Relaxed structures: WIr2In

In WIr2In, every Ir atom was replaced by Cu, Pd or Pt. Each began in the structure of WIr2In, and the atoms and the lattice relaxed within its symmetry.

WIr2In (P4/mmm), relaxed in PBEsol (our DFT code):
{"group": "P4/mmm", "cell": {"a": 2.854, "c": 7.669}, "sites": [["In", "1d", 0.5, 0.5, 0.5], ["Ir", "2g", 0, 0, 0.2341], ["W", "1c", 0.5, 0.5, 0]]}

WIr2In (P4/mmm), relaxed in LDA (Quantum ESPRESSO):
{"group": "P4/mmm", "cell": {"a": 2.836, "c": 7.606}, "sites": [["In", "1d", 0.5, 0.5, 0.5], ["Ir", "2g", 0, 0, 0.2354], ["W", "1c", 0.5, 0.5, 0]]}

WIr2In (P4/mmm), relaxed in OFR2 (VASP):
{"group": "P4/mmm", "cell": {"a": 2.86, "c": 7.669}, "sites": [["In", "1d", 0.5, 0.5, 0.5], ["Ir", "2g", 0, 0, 0.2346], ["W", "1c", 0.5, 0.5, 0]]}

WIr2In (P4/mmm), relaxed in HSE12s+SOC (our DFT code):
{"group": "P4/mmm", "cell": {"a": 2.854, "c": 7.661}, "sites": [["In", "1d", 0.5, 0.5, 0.5], ["Ir", "2g", 0, 0, 0.2333], ["W", "1c", 0.5, 0.5, 0]]}

WCu2In (P4/mmm), relaxed in LDA (Quantum ESPRESSO):
{"group": "P4/mmm", "cell": {"a": 2.795, "c": 7.244}, "sites": [["Cu", "2g", 0, 0, 0.2427], ["In", "1d", 0.5, 0.5, 0.5], ["W", "1c", 0.5, 0.5, 0]]}

WCu2In (P4/mmm), relaxed in r2SCAN (our DFT code):
{"group": "P4/mmm", "cell": {"a": 2.838, "c": 7.364}, "sites": [["Cu", "2g", 0, 0, 0.2416], ["In", "1d", 0.5, 0.5, 0.5], ["W", "1c", 0.5, 0.5, 0]]}

WCu2In (P4/mmm), relaxed in OFR2 (VASP):
{"group": "P4/mmm", "cell": {"a": 2.825, "c": 7.354}, "sites": [["Cu", "2g", 0, 0, 0.2414], ["In", "1d", 0.5, 0.5, 0.5], ["W", "1c", 0.5, 0.5, 0]]}

WCu2In (P4/mmm), relaxed in HSE06 (our DFT code):
{"group": "P4/mmm", "cell": {"a": 2.842, "c": 7.389}, "sites": [["Cu", "2g", 0, 0, 0.2432], ["In", "1d", 0.5, 0.5, 0.5], ["W", "1c", 0.5, 0.5, 0]]}

WCu2In (P4/mmm), relaxed in HSE12s+SOC (our DFT code):
{"group": "P4/mmm", "cell": {"a": 2.848, "c": 7.379}, "sites": [["Cu", "2g", 0, 0, 0.2442], ["In", "1d", 0.5, 0.5, 0.5], ["W", "1c", 0.5, 0.5, 0]]}

WPd2In (P4/mmm), relaxed in LDA (Quantum ESPRESSO):
{"group": "P4/mmm", "cell": {"a": 2.825, "c": 7.777}, "sites": [["In", "1d", 0.5, 0.5, 0.5], ["Pd", "2g", 0, 0, 0.2394], ["W", "1c", 0.5, 0.5, 0]]}

WPd2In (P4/mmm), relaxed in r2SCAN (our DFT code):
{"group": "P4/mmm", "cell": {"a": 2.863, "c": 7.898}, "sites": [["In", "1d", 0.5, 0.5, 0.5], ["Pd", "2g", 0, 0, 0.2383], ["W", "1c", 0.5, 0.5, 0]]}

WPd2In (P4/mmm), relaxed in OFR2 (VASP):
{"group": "P4/mmm", "cell": {"a": 2.85, "c": 7.869}, "sites": [["In", "1d", 0.5, 0.5, 0.5], ["Pd", "2g", 0, 0, 0.2381], ["W", "1c", 0.5, 0.5, 0]]}

WPd2In (P4/mmm), relaxed in HSE06 (our DFT code):
{"group": "P4/mmm", "cell": {"a": 2.853, "c": 7.891}, "sites": [["In", "1d", 0.5, 0.5, 0.5], ["Pd", "2g", 0, 0, 0.2399], ["W", "1c", 0.5, 0.5, 0]]}

WPd2In (P4/mmm), relaxed in HSE12s+SOC (our DFT code):
{"group": "P4/mmm", "cell": {"a": 2.851, "c": 7.878}, "sites": [["In", "1d", 0.5, 0.5, 0.5], ["Pd", "2g", 0, 0, 0.2414], ["W", "1c", 0.5, 0.5, 0]]}

WPt2In (P4/mmm), relaxed in LDA (Quantum ESPRESSO):
{"group": "P4/mmm", "cell": {"a": 2.834, "c": 7.903}, "sites": [["In", "1d", 0.5, 0.5, 0.5], ["Pt", "2g", 0, 0, 0.2335], ["W", "1c", 0.5, 0.5, 0]]}

WPt2In (P4/mmm), relaxed in r2SCAN (our DFT code):
{"group": "P4/mmm", "cell": {"a": 2.872, "c": 7.984}, "sites": [["In", "1d", 0.5, 0.5, 0.5], ["Pt", "2g", 0, 0, 0.2327], ["W", "1c", 0.5, 0.5, 0]]}

WPt2In (P4/mmm), relaxed in OFR2 (VASP):
{"group": "P4/mmm", "cell": {"a": 2.862, "c": 7.958}, "sites": [["In", "1d", 0.5, 0.5, 0.5], ["Pt", "2g", 0, 0, 0.2328], ["W", "1c", 0.5, 0.5, 0]]}

WPt2In (P4/mmm), relaxed in HSE06 (our DFT code):
{"group": "P4/mmm", "cell": {"a": 2.86, "c": 7.966}, "sites": [["In", "1d", 0.5, 0.5, 0.5], ["Pt", "2g", 0, 0, 0.2342], ["W", "1c", 0.5, 0.5, 0]]}

WPt2In (P4/mmm), relaxed in HSE12s+SOC (our DFT code):
{"group": "P4/mmm", "cell": {"a": 2.853, "c": 7.959}, "sites": [["In", "1d", 0.5, 0.5, 0.5], ["Pt", "2g", 0, 0, 0.2347], ["W", "1c", 0.5, 0.5, 0]]}

WCu2In (P4/mmm), held on the lattice of WIr2In, relaxed in PBEsol (our DFT code):
{"group": "P4/mmm", "cell": {"a": 2.854, "c": 7.669}, "sites": [["Cu", "2g", 0, 0, 0.235], ["In", "1d", 0.5, 0.5, 0.5], ["W", "1c", 0.5, 0.5, 0]]}

WCu2In (P4/mmm), held on the lattice of WIr2In, relaxed in LDA (Quantum ESPRESSO):
{"group": "P4/mmm", "cell": {"a": 2.836, "c": 7.606}, "sites": [["Cu", "2g", 0, 0, 0.2354], ["In", "1d", 0.5, 0.5, 0.5], ["W", "1c", 0.5, 0.5, 0]]}

WCu2In (P4/mmm), held on the lattice of WIr2In, relaxed in r2SCAN (our DFT code):
{"group": "P4/mmm", "cell": {"a": 2.869, "c": 7.681}, "sites": [["Cu", "2g", 0, 0, 0.2359], ["In", "1d", 0.5, 0.5, 0.5], ["W", "1c", 0.5, 0.5, 0]]}

WCu2In (P4/mmm), held on the lattice of WIr2In, relaxed in OFR2 (VASP):
{"group": "P4/mmm", "cell": {"a": 2.86, "c": 7.669}, "sites": [["Cu", "2g", 0, 0, 0.2351], ["In", "1d", 0.5, 0.5, 0.5], ["W", "1c", 0.5, 0.5, 0]]}

WCu2In (P4/mmm), held on the lattice of WIr2In, relaxed in HSE06 (our DFT code):
{"group": "P4/mmm", "cell": {"a": 2.864, "c": 7.651}, "sites": [["Cu", "2g", 0, 0, 0.2389], ["In", "1d", 0.5, 0.5, 0.5], ["W", "1c", 0.5, 0.5, 0]]}

WCu2In (P4/mmm), held on the lattice of WIr2In, relaxed in HSE12s+SOC (our DFT code):
{"group": "P4/mmm", "cell": {"a": 2.854, "c": 7.662}, "sites": [["Cu", "2g", 0, 0, 0.2404], ["In", "1d", 0.5, 0.5, 0.5], ["W", "1c", 0.5, 0.5, 0]]}
